Magnetic moments of Co3Zn2C (P4332)

The starting structure is that of Li2Pt3B (P4332), with Pt replaced by Co, Li replaced by Zn, and B replaced by C.

Method
VASP relaxed the atoms and the lattice in PBE, with PBE PAW potentials (C, Co, Zn), a 520 eV cutoff, Gaussian smearing of 0.1 eV and 4×4×4 k-points along the computed cell's own vectors. The spins are collinear and spin–orbit coupling is left out, so no moment has an orbital part. An atom's moment is the part within a sphere round it, so the atoms' moments needn't add up to the cell's. In a test, such moments on V to Ni lay typically 0.2 to 0.4 μB from measured ordered moments. In a test, a search of spin orders like the one below ended with antiparallel spins for three in four known antiferromagnets, and with parallel ones for seven in eight ferromagnets.

Computing times, on virtual CPUs of a shared server
Method | k-points | Work | Runs | Total CPU time
PBE (VASP) | 4×4×4 | 1 cell of 24 atoms, relaxed | 4 | 2.8 h
A total includes any relaxation, mostly from another method's geometry, and further runs for band edges, spin states, other properties or references, whose cells and meshes can differ.

The PBE formation energy is against the pure elements, each relaxed by the same method, and has no fitted corrections. In a test on known compounds, such values lay typically 0.05 eV per atom from measured enthalpies, and over 0.18 in one case of ten.

Structure
The crystal is cubic, P4332 (No. 212), with a = 6.296 Å. These and the sites are of the conventional cell, and the computed one has 24 atoms.

Element | Site | Position | Spin moment in PBE (μB)
C | 4b | 0.1250, 0.8750, 0.3750 | −0.01
Co | 12d | 0.0472, 0.6250, 0.2028 | 0.53
Zn | 8c | 0.3114, 0.3114, 0.3114 | −0.02

Results
Property | Method and value
Net spin moment of the 24-atom cell | PBE gives 5.92 μB
Formation energy | PBE gives 0.023 eV/atom
Volume | PBE gives 10.40 Å³ per atom

In PBE the state given has parallel spins, and no gap or one of under 0.1 eV. Its spins started with sizes of 2.5 μB on Co. The crystal was first relaxed from a start with parallel spins, and two other patterns of signs were then tried at that geometry. The first state is the one given. The nearest other had antiparallel spins that cancel, and lay 4 meV per atom of Co above it. So small a difference leaves the true order open. The relaxation kept the symmetry of the atoms and their starting spins. Any distortions of under 0.02 Å were then averaged out.

As the formation energy is positive, the crystal is unstable against its elements in this method.